Relaxed structures from a DFT study of interstitial N in Dy2O3 (Ia-3)

They can include metastable forms and reference structures, such as a clean host or a free molecule. Learned potentials proposed many of the starting structures, and made any amorphous part.

A periodic cell (Dy32NO48, charge +3), relaxed in r2SCAN:
81
Lattice="0 0 -10.5989 0 10.5989 0 10.5989 0 0" pbc="T T T"
Dy 2.655 3.008 -10.595
Dy 5.299 5.326 -10.594
Dy 10.588 5.285 -10.552
Dy 7.965 7.64 -10.592
Dy 2.692 8.264 -10.566
Dy 5.268 0.014 -10.541
Dy 7.882 2.386 -10.508
Dy 0.131 10.567 -10.406
O 3.776 1.383 -9.563
O 6.798 3.945 -9.553
O 1.471 6.677 -9.548
O 9.132 9.253 -9.509
O 9.54 1.512 -9.283
O 1.054 3.802 -9.23
O 6.349 6.82 -9.236
O 4.25 9.123 -9.22
O 6.653 1.078 -9.074
O 3.922 4.273 -9.114
O 9.216 6.358 -9.096
O 1.392 9.528 -9.034
Dy 5.269 2.685 -8.274
Dy 10.584 7.921 -8.246
Dy 7.595 5.319 -7.96
Dy 3.007 0.02 -7.946
Dy 8.264 0.015 -7.93
Dy 2.311 5.312 -7.949
Dy 10.582 2.7 -7.63
Dy 5.272 7.949 -7.634
O 1.369 1.071 -6.831
O 9.215 4.284 -6.813
O 3.916 6.367 -6.796
O 6.646 9.543 -6.818
O 4.228 1.524 -6.683
O 6.336 3.829 -6.684
O 1.052 6.814 -6.661
O 9.524 9.11 -6.563
O 6.791 6.679 -6.36
O 9.118 1.383 -6.339
O 1.468 3.944 -6.35
O 3.771 9.248 -6.344
Dy 5.247 0.031 -5.38
Dy 0.106 0.071 -5.421
Dy 7.864 8.214 -5.377
Dy 2.656 2.36 -5.311
Dy 7.943 3.029 -5.323
Dy 5.282 5.311 -5.319
Dy 10.59 5.332 -5.339
Dy 2.654 7.623 -5.307
O 6.724 1.424 -4.316
O 3.806 3.949 -4.264
O 9.139 6.805 -4.189
O 1.404 9.219 -4.214
O 1.056 1.509 -3.957
O 9.559 3.866 -3.954
O 6.367 9.117 -3.959
O 4.266 6.822 -3.933
O 3.942 1.06 -3.804
O 6.676 4.296 -3.822
O 1.409 6.292 -3.811
O 9.415 9.843 -3.315
Dy 5.267 2.738 -3.017
Dy 0.15 7.766 -2.906
Dy 7.184 0.069 -2.698
Dy 2.327 0.022 -2.65
Dy 3.041 5.319 -2.649
Dy 8.286 5.309 -2.642
Dy 0.126 2.817 -2.389
Dy 5.285 7.923 -2.297
N 9.509 10.105 -2.052
O 9.346 0.78 -1.809
O 1.398 4.318 -1.503
O 6.689 6.366 -1.483
O 3.949 9.578 -1.491
O 6.363 1.551 -1.361
O 4.259 3.823 -1.371
O 9.573 6.749 -1.34
O 1.116 9.114 -1.333
O 1.407 1.398 -1.066
O 9.132 3.803 -1.098
O 3.823 6.691 -1.04
O 6.766 9.264 -1.046

A periodic cell (Dy32NO48, charge +3), relaxed in r2SCAN:
81
Lattice="0 0 -10.5989 0 10.5989 0 10.5989 0 0" pbc="T T T"
Dy 10.585 10.591 -10.595
O 3.768 1.362 -9.556
O 1.487 6.671 -9.561
O 9.095 9.223 -9.559
O 6.814 3.978 -9.528
O 6.357 6.833 -9.254
O 9.537 1.469 -9.212
O 1.014 3.806 -9.225
O 3.893 4.312 -9.189
O 4.215 9.085 -9.236
O 6.648 1.03 -9.118
O 9.239 6.359 -9.113
O 1.363 9.551 -9.101
Dy 5.273 2.696 -8.732
Dy 10.598 7.955 -8.306
Dy 2.28 5.302 -7.955
Dy 7.698 5.403 -8.042
Dy 2.905 10.534 -8.009
Dy 8.267 10.569 -7.947
Dy 10.559 2.638 -7.618
Dy 5.279 7.943 -7.63
O 1.432 1.084 -6.759
O 4.14 1.991 -6.823
O 9.046 4.171 -6.754
O 3.922 6.336 -6.782
O 6.639 9.532 -6.751
O 1.023 6.801 -6.688
O 9.536 9.069 -6.685
O 5.956 3.056 -6.425
O 6.783 6.565 -6.374
O 3.791 9.302 -6.357
O 9.127 1.318 -6.337
O 1.397 3.944 -6.343
N 5.248 2.027 -6.157
Dy 10.552 5.335 -5.317
Dy 2.6 7.624 -5.324
Dy 7.977 8.233 -5.307
Dy 10.596 10.531 -5.314
Dy 2.41 2.391 -5.155
Dy 5.226 5.425 -5.186
Dy 8.115 2.861 -5.13
Dy 5.347 10.391 -5.116
O 3.785 3.945 -4.266
O 1.499 9.218 -4.252
O 6.847 1.286 -4.151
O 9.086 6.651 -4.243
O 3.892 1.076 -3.92
O 0.942 1.474 -3.889
O 9.607 3.801 -3.892
O 6.677 4.207 -3.903
O 4.237 6.83 -3.935
O 6.39 9.005 -3.89
O 1.359 6.334 -3.845
O 9.229 9.519 -3.821
Dy 5.302 2.633 -2.984
Dy 0 7.934 -2.986
Dy 2.95 5.303 -2.648
Dy 8.278 5.297 -2.646
Dy 2.282 10.579 -2.644
Dy 7.662 10.552 -2.595
Dy 5.287 7.939 -2.281
Dy 10.576 2.645 -2.249
O 9.218 1.039 -1.463
O 1.363 4.259 -1.503
O 6.659 6.336 -1.528
O 3.921 9.566 -1.53
O 4.258 3.803 -1.379
O 9.542 6.783 -1.385
O 1.038 9.109 -1.378
O 6.323 1.5 -1.333
O 3.781 6.678 -1.071
O 1.488 1.367 -1.043
O 9.084 3.928 -1.03
O 6.77 9.207 -1.034
Dy 5.274 5.379 -0.052
Dy 7.986 2.291 -0.009
Dy 2.582 3.015 -0.04
Dy 0.004 5.31 -0.021
Dy 7.959 7.63 -0.034
Dy 2.625 8.271 -0.025
Dy 5.297 10.542 -0.029

A periodic cell (Dy64NO96, charge +2, atomic moments summing to 0.8 μB), relaxed in r2SCAN:
161
Lattice="-10.5989 -10.5989 0 -10.5989 0 -10.5989 0 -10.5989 -10.5989" pbc="T T T"
Dy -10.605 -10.602 -21.185
O -12.087 -11.985 -20.148
O -14.843 -14.427 -19.82
O -17.263 -16.948 -19.724
Dy -12.898 -10.602 -18.552
Dy -13.567 -15.905 -18.543
Dy -15.891 -13.275 -18.208
Dy -10.6 -7.949 -18.205
O -17.262 -14.866 -17.393
O -14.516 -11.661 -17.397
O -9.228 -9.546 -17.394
O -16.941 -19.689 -17.27
O -14.807 -17.401 -17.269
O -11.627 -12.106 -17.266
O -19.709 -17.267 -16.941
O -14.381 -14.537 -16.947
O -12.107 -9.229 -16.941
Dy -13.237 -18.214 -15.881
Dy -15.886 -15.905 -15.89
Dy -18.548 -13.605 -15.897
Dy -13.245 -12.902 -15.907
Dy -15.843 -10.647 -15.91
Dy -10.585 -10.591 -15.9
Dy -5.309 -10.589 -15.891
Dy -7.947 -8.28 -15.896
Dy -10.679 -15.79 -15.821
O -17.385 -17.267 -14.85
O -9.092 -11.968 -14.852
O -14.386 -19.827 -14.848
O -12.116 -14.514 -14.839
O -14.4 -9.233 -14.842
O -11.611 -17.375 -14.525
O -16.94 -14.41 -14.523
O -14.839 -12.107 -14.525
O -9.551 -9.094 -14.522
O -11.685 -6.803 -14.524
O -14.508 -16.95 -14.398
O -19.833 -14.867 -14.399
O -11.977 -11.625 -14.413
O -6.667 -9.545 -14.397
O -9.294 -14.776 -14.309
Dy -15.894 -18.548 -13.586
Dy -10.622 -13.19 -13.545
Dy -8.28 -10.587 -13.25
Dy -18.206 -15.903 -13.243
Dy -12.915 -15.902 -13.217
Dy -13.572 -10.612 -13.249
Dy -2.996 -10.601 -13.239
Dy -12.928 -5.306 -13.25
Dy -10.606 -18.557 -12.895
Dy -15.896 -13.256 -12.909
Dy -5.292 -13.241 -12.903
Dy -10.601 -7.949 -12.909
O -11.971 -20.162 -12.094
O -9.242 -16.938 -12.079
O -14.524 -14.848 -12.099
O -17.269 -11.644 -12.103
O -6.671 -11.649 -12.091
O -11.972 -9.554 -12.085
O -9.23 -6.351 -12.063
O -11.651 -14.399 -11.959
O -20.158 -12.105 -11.972
O -9.552 -12.074 -11.954
O -14.852 -9.079 -11.981
O -4.253 -9.111 -11.968
O -6.347 -6.803 -11.967
O -11.648 -3.83 -11.968
O -12.098 -17.28 -11.642
O -17.389 -14.527 -11.637
O -6.8 -14.512 -11.609
O -14.402 -11.957 -11.647
O -3.802 -11.983 -11.64
O -9.107 -9.219 -11.632
O -12.101 -6.674 -11.638
Dy -7.955 -18.207 -10.599
Dy -15.88 -15.901 -10.614
Dy -10.614 -15.902 -10.581
Dy -13.247 -13.576 -10.601
Dy -18.539 -12.894 -10.609
Dy -7.955 -12.893 -10.585
Dy -15.908 -10.595 -10.6
Dy -10.593 -10.602 -10.606
Dy -5.288 -10.602 -10.605
Dy -13.252 -8.288 -10.603
Dy -2.647 -8.303 -10.597
Dy -7.939 -7.609 -10.593
Dy -15.881 -5.306 -10.594
Dy -10.613 -5.307 -10.597
Dy -13.245 -2.999 -10.595
O -9.106 -14.526 -9.557
O -12.094 -11.961 -9.552
O -17.389 -9.216 -9.561
O -6.788 -9.231 -9.554
O -14.392 -6.673 -9.555
O -3.796 -6.68 -9.553
O -9.093 -3.915 -9.582
O -9.549 -17.402 -9.226
O -14.839 -14.396 -9.242
O -16.943 -12.067 -9.247
O -6.338 -12.103 -9.221
O -11.651 -9.086 -9.227
O -1.043 -9.112 -9.224
O -11.971 -14.847 -9.101
O -9.23 -11.64 -9.096
O -14.527 -9.555 -9.117
O -3.922 -9.563 -9.098
O -9.508 -6.764 -9.116
O -6.65 -6.341 -9.115
O -11.958 -4.257 -9.096
O -9.223 -1.051 -9.101
Dy -10.599 -13.257 -8.288
Dy -5.289 -7.958 -8.3
Dy -15.893 -7.949 -8.285
Dy -10.598 -2.643 -8.286
Dy -8.212 -5.187 -8.059
Dy -8.289 -15.903 -7.95
Dy -12.929 -10.616 -7.953
Dy -7.582 -10.637 -7.99
Dy -2.981 -5.301 -7.98
Dy -18.213 -10.584 -7.944
Dy -10.667 -8.014 -7.674
Dy -5.267 -2.581 -7.662
O -6.596 -4.151 -6.912
O -14.515 -11.619 -6.778
O -9.247 -9.536 -6.822
O -11.866 -6.348 -6.783
O -1.389 -6.35 -6.798
O -9.556 -14.409 -6.672
O -11.659 -12.11 -6.673
O -6.315 -9.164 -6.681
O -4.288 -6.772 -6.672
O -9.528 -3.86 -6.674
O -12.103 -9.238 -6.36
O -3.78 -3.913 -6.359
O -6.792 -11.974 -6.335
O -6.799 -1.362 -6.343
O -8.707 -6.584 -6.059
Dy -5.222 -5.186 -5.383
Dy -13.252 -12.902 -5.287
Dy -10.658 -10.65 -5.287
Dy -7.953 -8.642 -5.295
Dy -2.66 -7.611 -5.313
N -7.854 -5.828 -5.271
Dy -0.011 -5.306 -5.304
Dy -7.94 -3.004 -5.299
O -7.127 -6.656 -4.431
O -9.109 -11.976 -4.264
O -1.516 -3.937 -4.246
O -9.59 -9.17 -3.915
O -6.353 -3.854 -3.917
O -4.267 -1.505 -3.925
O -11.979 -11.66 -3.798
O -6.657 -9.55 -3.779
O -4.022 -6.34 -3.82
Dy -10.605 -13.277 -2.986
Dy -5.245 -7.999 -2.941
Dy -8.318 -10.641 -2.607
Dy -7.676 -5.19 -2.533
O -6.381 -6.763 -1.464
O -3.934 -4.257 -1.494
O -9.106 -9.23 -1.042

A periodic cell (Dy32NO48, charge +3), relaxed in HSE06:
81
Lattice="0 0 -10.5989 0 10.5989 0 10.5989 0 0" pbc="T T T"
O 3.837 1.372 -9.581
O 6.784 3.923 -9.562
O 1.455 6.807 -9.491
O 9.168 9.187 -9.532
O 9.564 1.532 -9.312
O 1.033 3.861 -9.256
O 6.314 6.801 -9.235
O 4.202 9.079 -9.242
O 6.682 1.037 -9.091
O 3.917 4.255 -9.112
O 9.182 6.262 -9.11
O 1.19 9.867 -8.701
Dy 5.317 2.684 -8.307
Dy 10.437 7.752 -8.209
N 0.486 0.003 -7.952
Dy 3.346 0.001 -7.95
Dy 8.325 10.596 -7.951
Dy 2.315 5.299 -7.95
Dy 7.533 5.301 -7.95
Dy 10.439 2.848 -7.69
Dy 5.32 7.914 -7.593
O 1.19 0.736 -7.203
O 9.181 4.337 -6.791
O 3.916 6.345 -6.789
O 6.681 9.563 -6.806
O 4.204 1.519 -6.657
O 6.316 3.797 -6.666
O 1.034 6.74 -6.645
O 9.567 9.071 -6.586
O 9.166 1.413 -6.37
O 1.455 3.794 -6.407
O 6.783 6.675 -6.336
O 3.837 9.226 -6.319
Dy 7.926 3.005 -5.292
Dy 0.009 5.274 -5.252
Dy 5.296 5.315 -5.289
Dy 2.636 7.611 -5.286
Dy 7.921 8.251 -5.273
Dy 5.336 10.596 -5.26
Dy 2.722 2.392 -5.214
Dy 10.429 10.589 -5.098
O 6.815 1.372 -4.265
O 9.117 6.659 -4.251
O 1.457 9.258 -4.257
O 3.792 3.939 -4.25
O 1.066 1.52 -3.999
O 9.541 3.786 -3.933
O 4.245 6.803 -3.927
O 6.336 9.097 -3.928
O 3.947 1.06 -3.782
O 6.663 4.263 -3.8
O 1.377 6.336 -3.788
O 9.194 9.523 -3.718
Dy 5.318 2.667 -2.974
Dy 0.009 7.909 -2.972
Dy 2.332 -0.001 -2.651
Dy 7.548 0.001 -2.65
Dy 2.997 5.301 -2.649
Dy 8.28 5.298 -2.65
Dy 0.006 2.689 -2.329
Dy 5.315 7.933 -2.328
O 9.194 1.074 -1.584
O 1.377 4.261 -1.514
O 6.663 6.338 -1.501
O 3.947 9.54 -1.518
O 6.334 1.5 -1.373
O 4.244 3.794 -1.375
O 9.54 6.814 -1.368
O 1.064 9.081 -1.301
O 1.459 1.343 -1.045
O 9.117 3.94 -1.048
O 3.793 6.66 -1.05
O 6.815 9.227 -1.037
Dy 10.431 0.012 -0.203
Dy 0.01 5.327 -0.051
Dy 2.721 8.207 -0.09
Dy 5.338 0.002 -0.039
Dy 7.92 2.347 -0.031
Dy 2.637 2.989 -0.011
Dy 5.298 5.282 -0.013
Dy 7.926 7.595 -0.006

A periodic cell (Dy32NO48, charge +2, net moment 1 μB), relaxed in HSE06:
81
Lattice="0 0 -10.5989 0 10.5989 0 10.5989 0 0" pbc="T T T"
O 3.864 1.397 -9.621
O 6.789 3.939 -9.571
O 1.455 6.796 -9.505
O 9.139 9.218 -9.541
O 9.507 1.512 -9.259
O 1.021 3.859 -9.262
O 4.226 9.08 -9.273
O 6.321 6.802 -9.242
O 6.649 1.037 -9.114
O 3.907 4.273 -9.117
O 9.2 6.314 -9.1
O 1.19 9.942 -8.676
Dy 5.319 2.7 -8.323
Dy 10.464 7.849 -8.208
Dy 3.35 0.027 -7.983
Dy 2.287 5.308 -7.952
Dy 7.562 5.31 -7.953
Dy 8.255 10.584 -7.943
Dy 10.466 2.785 -7.699
Dy 5.293 7.909 -7.602
N 0.979 10.35 -7.405
O 1.392 1.037 -7.227
O 9.185 4.306 -6.793
O 3.895 6.339 -6.796
O 6.611 9.561 -6.807
O 4.261 1.527 -6.665
O 6.333 3.798 -6.681
O 1.017 6.767 -6.647
O 9.387 9.008 -6.628
O 9.154 1.372 -6.374
O 1.453 3.847 -6.393
O 6.749 6.655 -6.348
O 3.826 9.226 -6.33
Dy 2.673 2.346 -5.273
Dy 7.934 2.985 -5.304
Dy 5.272 5.286 -5.31
Dy 10.592 5.284 -5.27
Dy 2.63 7.621 -5.299
Dy 7.878 8.224 -5.266
Dy 5.312 10.59 -5.257
Dy 10.475 10.506 -5.225
O 6.804 1.368 -4.263
O 3.765 3.912 -4.271
O 9.1 6.655 -4.235
O 1.462 9.225 -4.224
O 1.026 1.476 -4.021
O 9.531 3.787 -3.938
O 4.242 6.789 -3.94
O 6.323 9.113 -3.913
O 3.912 1.059 -3.795
O 6.65 4.251 -3.815
O 1.362 6.343 -3.793
O 9.208 9.521 -3.77
Dy 5.298 2.656 -2.99
Dy 10.593 7.92 -2.958
Dy 2.303 0 -2.654
Dy 7.594 0.002 -2.661
Dy 2.979 5.29 -2.671
Dy 8.266 5.287 -2.651
Dy 0.001 2.669 -2.345
Dy 5.304 7.933 -2.339
O 9.219 1.058 -1.53
O 1.365 4.261 -1.518
O 6.656 6.344 -1.505
O 3.93 9.535 -1.533
O 6.349 1.503 -1.396
O 4.241 3.803 -1.386
O 9.524 6.804 -1.367
O 1.046 9.096 -1.271
O 1.473 1.369 -1.061
O 9.117 3.932 -1.053
O 3.78 6.66 -1.063
O 6.81 9.228 -1.061
Dy 5.331 0.011 -0.076
Dy 10.495 0.058 -0.083
Dy 2.712 8.212 -0.079
Dy 7.926 2.337 -0.023
Dy 2.635 2.998 -0.014
Dy 5.296 5.292 -0.02
Dy 10.598 5.331 -0.04
Dy 7.93 7.613 -0.008

A periodic cell (Dy32NO48, charge +1), relaxed in HSE06:
81
Lattice="0 0 -10.5989 0 10.5989 0 10.5989 0 0" pbc="T T T"
O 3.839 1.403 -9.618
O 6.776 3.945 -9.572
O 9.098 9.236 -9.559
O 1.46 6.781 -9.516
O 9.491 1.529 -9.261
O 1.013 3.85 -9.259
O 4.247 9.072 -9.26
O 6.332 6.795 -9.241
O 6.638 1.048 -9.119
O 3.899 4.278 -9.118
O 9.213 6.349 -9.093
O 1.183 9.924 -8.792
Dy 5.297 2.688 -8.318
Dy 10.502 7.937 -8.218
Dy 2.275 5.313 -7.957
Dy 7.583 5.306 -7.956
Dy 8.236 10.59 -7.955
Dy 3.289 10.59 -7.934
Dy 10.503 2.718 -7.684
Dy 5.306 7.914 -7.599
N 1.212 10.142 -7.35
O 1.347 0.992 -7.099
O 9.2 4.276 -6.805
O 3.894 6.335 -6.804
O 6.622 9.564 -6.801
O 4.281 1.525 -6.652
O 6.334 3.801 -6.683
O 1.009 6.777 -6.66
O 9.355 9.003 -6.648
O 9.115 1.358 -6.378
O 1.462 3.858 -6.39
O 6.756 6.646 -6.344
O 3.902 9.199 -6.289
Dy 5.327 0.003 -5.258
Dy 2.658 2.323 -5.292
Dy 7.936 2.982 -5.311
Dy 5.265 5.281 -5.314
Dy 10.591 5.286 -5.288
Dy 2.63 7.635 -5.317
Dy 7.88 8.234 -5.261
Dy 10.531 10.497 -5.339
O 3.755 3.91 -4.272
O 6.81 1.379 -4.243
O 9.102 6.656 -4.24
O 1.473 9.219 -4.224
O 1.02 1.476 -4.017
O 9.526 3.798 -3.942
O 4.238 6.792 -3.942
O 6.328 9.119 -3.901
O 3.909 1.059 -3.793
O 6.646 4.254 -3.818
O 1.359 6.346 -3.806
O 9.222 9.534 -3.805
Dy 5.29 2.657 -2.99
Dy 10.591 7.938 -2.971
Dy 2.284 0.007 -2.662
Dy 7.614 0.003 -2.658
Dy 2.974 5.301 -2.67
Dy 8.264 5.294 -2.654
Dy 10.595 2.665 -2.352
Dy 5.289 7.947 -2.33
O 9.217 1.069 -1.517
O 1.355 4.271 -1.521
O 6.646 6.349 -1.508
O 3.912 9.546 -1.524
O 6.338 1.503 -1.393
O 4.237 3.813 -1.384
O 9.522 6.809 -1.374
O 1.032 9.106 -1.282
O 1.466 1.383 -1.072
O 9.108 3.942 -1.055
O 3.763 6.681 -1.051
O 6.797 9.232 -1.061
Dy 5.305 0.017 -0.057
Dy 10.517 0.063 -0.046
Dy 7.918 2.343 -0.027
Dy 2.628 2.998 -0.012
Dy 5.284 5.305 -0.014
Dy 10.592 5.339 -0.027
Dy 7.93 7.619 -0.006
Dy 2.688 8.252 -0.045

A periodic cell (Dy32NO48, net moment 1 μB), relaxed in HSE06:
81
Lattice="0 0 -10.5989 0 10.5989 0 10.5989 0 0" pbc="T T T"
Dy 10.582 0.02 -10.593
Dy 2.639 2.96 -10.59
Dy 5.325 5.271 -10.569
O 3.79 1.341 -9.563
O 1.492 6.663 -9.563
O 9.084 9.22 -9.561
O 6.815 3.899 -9.537
O 1.025 3.811 -9.254
O 4.212 9.064 -9.272
O 9.515 1.514 -9.236
O 6.352 6.778 -9.224
O 6.647 1.016 -9.137
O 3.923 4.226 -9.081
O 9.242 6.317 -9.129
O 1.354 9.531 -9.124
Dy 5.297 2.618 -8.295
Dy 10.588 7.937 -8.309
Dy 2.295 5.293 -7.964
Dy 7.611 5.288 -7.967
Dy 2.968 10.572 -7.986
Dy 8.264 10.594 -7.975
Dy 5.273 7.931 -7.651
Dy 10.578 2.656 -7.639
O 1.353 1.048 -6.849
O 9.213 4.257 -6.798
O 3.912 6.34 -6.809
O 6.63 9.547 -6.839
O 4.231 1.475 -6.691
O 6.341 3.782 -6.682
O 9.527 9.086 -6.701
O 1.04 6.799 -6.644
O 9.08 1.372 -6.377
O 1.465 3.933 -6.356
O 6.776 6.661 -6.374
O 3.771 9.207 -6.364
Dy 10.581 10.597 -5.353
Dy 2.629 2.303 -5.324
Dy 7.933 2.971 -5.31
Dy 5.291 5.281 -5.326
Dy 10.529 5.29 -5.347
Dy 2.667 7.626 -5.322
Dy 7.902 8.298 -5.339
Dy 5.273 10.586 -5.321
O 6.772 1.354 -4.284
O 3.827 3.879 -4.292
O 9.035 6.683 -4.279
O 1.446 9.202 -4.279
O 1.024 1.482 -3.965
O 9.544 3.801 -3.951
O 4.231 6.763 -3.932
O 6.304 9.085 -3.949
O 9.152 9.636 -3.88
O 3.903 1.018 -3.828
O 6.654 4.235 -3.813
N 1.301 6.282 -3.691
Dy 5.296 2.603 -3.022
Dy 10.444 8.057 -2.986
Dy 8.267 5.293 -2.665
Dy 2.268 10.589 -2.67
Dy 7.568 10.595 -2.661
Dy 3.131 5.188 -2.581
O 1.578 6.752 -2.46
Dy 10.598 2.633 -2.333
Dy 5.292 7.916 -2.308
O 9.206 1.035 -1.519
O 1.416 4.165 -1.519
O 6.661 6.309 -1.5
O 3.896 9.526 -1.542
O 6.325 1.474 -1.389
O 9.476 6.814 -1.393
O 0.954 9.196 -1.38
O 4.307 3.731 -1.337
O 1.49 1.363 -1.051
O 9.111 3.925 -1.07
O 6.779 9.207 -1.061
O 3.898 6.642 -0.971
Dy 0.038 5.327 -0.091
Dy 2.599 8.257 -0.085
Dy 7.936 2.303 -0.026
Dy 7.932 7.599 -0.002
Dy 5.268 10.572 -0.025

A periodic cell (Dy32NO48, charge -1), relaxed in HSE06:
81
Lattice="0 0 -10.5989 0 10.5989 0 10.5989 0 0" pbc="T T T"
Dy 10.578 0.027 -10.595
Dy 2.639 2.968 -10.585
Dy 5.32 5.264 -10.579
Dy 7.932 7.595 -10.597
O 3.779 1.334 -9.556
O 1.477 6.659 -9.579
O 9.078 9.229 -9.568
O 6.814 3.893 -9.533
O 4.196 9.051 -9.273
O 9.504 1.518 -9.232
O 1.024 3.799 -9.237
O 6.347 6.774 -9.223
O 6.636 1.009 -9.137
O 3.922 4.225 -9.08
O 9.227 6.329 -9.112
O 1.348 9.533 -9.134
Dy 5.289 2.614 -8.296
Dy 10.591 7.941 -8.298
Dy 2.958 10.552 -7.969
Dy 8.253 10.588 -7.971
Dy 2.289 5.305 -7.95
Dy 7.613 5.285 -7.95
Dy 10.57 2.661 -7.622
Dy 5.25 7.921 -7.631
O 1.338 1.041 -6.842
O 9.219 4.26 -6.784
O 3.906 6.323 -6.792
O 6.625 9.541 -6.831
O 4.229 1.472 -6.689
O 6.348 3.764 -6.69
O 1.054 6.813 -6.694
O 9.511 9.091 -6.699
O 9.058 1.371 -6.383
O 1.478 3.919 -6.366
O 6.767 6.654 -6.376
O 3.778 9.204 -6.36
Dy 10.558 0 -5.333
Dy 2.623 2.293 -5.322
Dy 7.937 2.974 -5.307
Dy 0.002 5.316 -5.285
Dy 5.284 5.262 -5.323
Dy 7.901 8.284 -5.323
Dy 5.262 10.57 -5.314
Dy 2.635 7.588 -5.217
O 6.769 1.349 -4.275
O 3.813 3.867 -4.283
O 9.008 6.664 -4.283
O 1.436 9.273 -4.341
O 1.011 1.503 -3.953
O 9.529 3.782 -3.945
O 4.355 6.721 -3.945
O 6.308 9.092 -3.937
O 9.166 9.59 -3.855
O 3.894 1.015 -3.824
O 6.653 4.217 -3.806
N 1.304 6.26 -3.81
Dy 5.281 2.608 -3.011
Dy 10.516 7.961 -2.992
O 1.917 7.086 -2.751
Dy 8.269 5.285 -2.669
Dy 2.25 10.575 -2.682
Dy 7.576 10.584 -2.664
Dy 3.051 5.23 -2.61
Dy 10.593 2.655 -2.322
Dy 5.28 7.901 -2.309
O 9.203 1.049 -1.519
O 1.391 4.21 -1.473
O 6.675 6.309 -1.491
O 3.889 9.533 -1.543
O 6.314 1.463 -1.383
O 9.507 6.789 -1.378
O 0.934 9.208 -1.377
O 4.283 3.74 -1.342
O 1.487 1.377 -1.058
O 9.092 3.918 -1.057
O 6.775 9.203 -1.055
O 3.903 6.638 -0.953
Dy 2.582 8.244 -0.115
Dy 7.923 2.295 -0.024
Dy 0.008 5.301 -0.041
Dy 5.252 10.558 -0.022

A periodic cell (Dy32NO48, charge -2, net moment 1 μB), relaxed in HSE06:
81
Lattice="0 0 -10.5989 0 10.5989 0 10.5989 0 0" pbc="T T T"
Dy 7.951 2.237 -10.56
Dy 5.311 5.235 -10.596
Dy 2.67 8.222 -10.572
Dy 0.006 10.528 -10.566
O 3.778 1.313 -9.558
O 1.498 6.598 -9.558
O 6.79 3.878 -9.527
O 9.116 9.141 -9.537
O 9.584 1.443 -9.213
O 1.057 3.738 -9.224
O 6.349 6.733 -9.219
O 4.269 9.048 -9.22
O 6.655 0.988 -9.088
O 3.928 4.197 -9.103
O 9.231 6.264 -9.075
O 1.383 9.463 -9.062
Dy 5.3 2.596 -8.269
Dy 10.593 7.889 -8.265
Dy 2.321 5.245 -7.95
Dy 8.288 10.525 -7.96
Dy 7.615 5.207 -7.907
Dy 2.967 10.549 -7.938
Dy 0.003 2.591 -7.604
Dy 5.301 7.882 -7.61
O 1.358 1.009 -6.773
O 9.242 4.194 -6.761
O 3.95 6.267 -6.79
O 6.652 9.487 -6.812
O 4.235 1.43 -6.69
O 6.343 3.724 -6.65
O 1.084 6.769 -6.679
O 9.539 9.063 -6.66
O 9.075 1.333 -6.509
O 3.778 9.152 -6.379
O 1.515 3.898 -6.347
O 6.807 6.606 -6.338
Dy 2.666 2.269 -5.306
Dy 5.346 5.217 -5.284
Dy 0.006 5.284 -5.31
Dy 2.666 7.562 -5.286
Dy 7.939 8.251 -5.302
Dy 5.258 10.53 -5.302
Dy 10.479 0.073 -5.166
Dy 8.086 2.804 -5.146
O 6.587 1.362 -4.34
O 3.818 3.886 -4.252
O 9.119 6.669 -4.246
O 1.533 9.183 -4.221
O 1.225 1.482 -3.9
O 9.642 3.931 -3.886
O 4.282 6.745 -3.92
O 6.308 9.067 -3.938
O 3.929 0.972 -3.79
O 9.171 1.298 -3.841
O 6.705 4.195 -3.763
O 1.419 6.276 -3.826
N 9.216 9.34 -3.691
Dy 5.281 2.596 -3.001
Dy 0.092 7.86 -2.929
Dy 7.645 0.075 -2.731
Dy 2.991 5.232 -2.64
Dy 8.321 5.271 -2.646
Dy 2.329 10.549 -2.642
Dy 10.449 2.44 -2.404
Dy 5.328 7.919 -2.298
O 1.367 4.207 -1.501
O 6.676 6.296 -1.486
O 3.942 9.495 -1.48
O 6.321 1.485 -1.36
O 4.244 3.752 -1.359
O 9.159 0.898 -1.268
O 9.576 6.72 -1.335
O 1.091 9.027 -1.325
O 1.462 1.302 -1.041
O 9.07 3.846 -1.044
O 3.811 6.614 -1.035
O 6.79 9.174 -1.01
Dy 2.618 2.929 -0.029
Dy 10.597 5.197 -0.011
Dy 7.956 7.558 -0.001
Dy 5.314 10.548 -0.009
